Relaxed structures: AlAs

A uniaxial stress strained AlAs along [0001]. Positive strain is tensile. The atoms and the rest of the lattice relaxed, so that the only stress is the imposed one.

AlAs (P63/mmc), relaxed in BEEF-vdW (VASP):
{"group": "P6_3/mmc", "cell": {"a": 3.804, "c": 5.955}, "sites": [["Al", "2a", 0, 0, 0], ["As", "2c", "1/3", "2/3", 0.25]]}

AlAs (P63/mmc), -1% uniaxial strain along [0001], relaxed in AM05 (VASP):
{"group": "P6_3/mmc", "cell": {"a": 3.757, "c": 5.87}, "sites": [["Al", "2a", 0, 0, 0], ["As", "2c", "1/3", "2/3", 0.25]]}

AlAs (P63/mmc), -1% uniaxial strain along [0001], relaxed in BEEF-vdW (VASP):
{"group": "P6_3/mmc", "cell": {"a": 3.814, "c": 5.896}, "sites": [["Al", "2a", 0, 0, 0], ["As", "2c", "1/3", "2/3", 0.25]]}

AlAs (P63/mmc), -1% uniaxial strain along [0001], relaxed in SCAN (GPAW):
{"group": "P6_3/mmc", "cell": {"a": 3.772, "c": 5.822}, "sites": [["Al", "2a", 0, 0, 0], ["As", "2c", "1/3", "2/3", 0.25]]}

AlAs (P63/mmc), -1% uniaxial strain along [0001], relaxed in LDA (CP2K):
{"group": "P6_3/mmc", "cell": {"a": 3.73, "c": 5.826}, "sites": [["Al", "2a", 0, 0, 0], ["As", "2c", "1/3", "2/3", 0.25]]}

AlAs (P63/mmc), +1% uniaxial strain along [0001], relaxed in AM05 (VASP):
{"group": "P6_3/mmc", "cell": {"a": 3.73, "c": 5.988}, "sites": [["Al", "2a", 0, 0, 0], ["As", "2c", "1/3", "2/3", 0.25]]}

AlAs (P63/mmc), +1% uniaxial strain along [0001], relaxed in BEEF-vdW (VASP):
{"group": "P6_3/mmc", "cell": {"a": 3.791, "c": 6.015}, "sites": [["Al", "2a", 0, 0, 0], ["As", "2c", "1/3", "2/3", 0.25]]}

AlAs (P63/mmc), +1% uniaxial strain along [0001], relaxed in SCAN (GPAW):
{"group": "P6_3/mmc", "cell": {"a": 3.753, "c": 5.939}, "sites": [["Al", "2a", 0, 0, 0], ["As", "2c", "1/3", "2/3", 0.25]]}

AlAs (P63/mmc), +1% uniaxial strain along [0001], relaxed in LDA (CP2K):
{"group": "P6_3/mmc", "cell": {"a": 3.708, "c": 5.944}, "sites": [["Al", "2a", 0, 0, 0], ["As", "2c", "1/3", "2/3", 0.25]]}

AlAs (P63/mmc), +2% uniaxial strain along [0001], relaxed in AM05 (VASP):
{"group": "P6_3/mmc", "cell": {"a": 3.719, "c": 6.048}, "sites": [["Al", "2a", 0, 0, 0], ["As", "2c", "1/3", "2/3", 0.25]]}

AlAs (P63/mmc), +2% uniaxial strain along [0001], relaxed in BEEF-vdW (VASP):
{"group": "P6_3/mmc", "cell": {"a": 3.779, "c": 6.074}, "sites": [["Al", "2a", 0, 0, 0], ["As", "2c", "1/3", "2/3", 0.25]]}

AlAs (P63/mmc), +2% uniaxial strain along [0001], relaxed in SCAN (GPAW):
{"group": "P6_3/mmc", "cell": {"a": 3.743, "c": 5.998}, "sites": [["Al", "2a", 0, 0, 0], ["As", "2c", "1/3", "2/3", 0.25]]}

AlAs (P63/mmc), +2% uniaxial strain along [0001], relaxed in LDA (CP2K):
{"group": "P6_3/mmc", "cell": {"a": 3.697, "c": 6.003}, "sites": [["Al", "2a", 0, 0, 0], ["As", "2c", "1/3", "2/3", 0.25]]}

AlAs (P63/mmc), +2% uniaxial strain along [0001], other dimensions held, relaxed in AM05 (VASP):
{"group": "P6_3/mmc", "cell": {"a": 3.744, "c": 6.048}, "sites": [["Al", "2a", 0, 0, 0], ["As", "2c", "1/3", "2/3", 0.25]]}

AlAs (P63/mmc), +2% uniaxial strain along [0001], other dimensions held, relaxed in BEEF-vdW (VASP):
{"group": "P6_3/mmc", "cell": {"a": 3.804, "c": 6.074}, "sites": [["Al", "2a", 0, 0, 0], ["As", "2c", "1/3", "2/3", 0.25]]}

AlAs (P63/mmc), +2% uniaxial strain along [0001], other dimensions held, relaxed in SCAN (GPAW):
{"group": "P6_3/mmc", "cell": {"a": 3.763, "c": 5.998}, "sites": [["Al", "2a", 0, 0, 0], ["As", "2c", "1/3", "2/3", 0.25]]}

AlAs (P63/mmc), +2% uniaxial strain along [0001], other dimensions held, relaxed in LDA (CP2K):
{"group": "P6_3/mmc", "cell": {"a": 3.719, "c": 6.003}, "sites": [["Al", "2a", 0, 0, 0], ["As", "2c", "1/3", "2/3", 0.25]]}
